Relaxed structures: YSb

The outermost plane of Y on both faces of a (001) film of YSb was replaced by Sc, La or Lu. The film has 8 atoms in its cell. They relaxed, at the in-plane lattice that an earlier step gave it.

A (001) film of YSb, about 12 Å thick, relaxed in PBEsol (VASP):
8
Lattice="4.3261 0 0 0 4.3261 0 0 0 22.1714" pbc="T T F"
Sb 2.163 2.163 6.367
Y 0 0 6.629
Y 2.163 2.163 9.505
Sb 0 0 9.609
Sb 2.163 2.163 12.562
Y 0 0 12.666
Y 2.163 2.163 15.542
Sb 0 0 15.804

A (001) film of YSb, about 12 Å thick, with Sc for the outermost Y, relaxed in PBEsol (VASP):
8
Lattice="4.3261 0 0 0 4.3261 0 0 0 22.436" pbc="T T F"
Sb 2.163 2.163 6.585
Sc 0 0 6.88
Sb 0 0 9.713
Y 2.163 2.163 9.664
Sb 2.163 2.163 12.723
Y 0 0 12.772
Sc 2.163 2.163 15.556
Sb 0 0 15.851

A (001) film of YSb, about 12 Å thick, with La for the outermost Y, relaxed in PBEsol (VASP):
8
Lattice="4.3261 0 0 0 4.3261 0 0 0 22.436" pbc="T T F"
Sb 2.163 2.163 6.463
La 0 0 6.625
Y 2.163 2.163 9.638
Sb 0 0 9.741
Sb 2.163 2.163 12.695
Y 0 0 12.798
La 2.163 2.163 15.811
Sb 0 0 15.973

A (001) film of YSb, about 12 Å thick, with Lu for the outermost Y, relaxed in PBEsol (VASP):
8
Lattice="4.3261 0 0 0 4.3261 0 0 0 22.436" pbc="T T F"
Sb 2.163 2.163 6.519
Lu 0 0 6.811
Y 2.163 2.163 9.642
Sb 0 0 9.736
Sb 2.163 2.163 12.7
Y 0 0 12.793
Lu 2.163 2.163 15.625
Sb 0 0 15.917
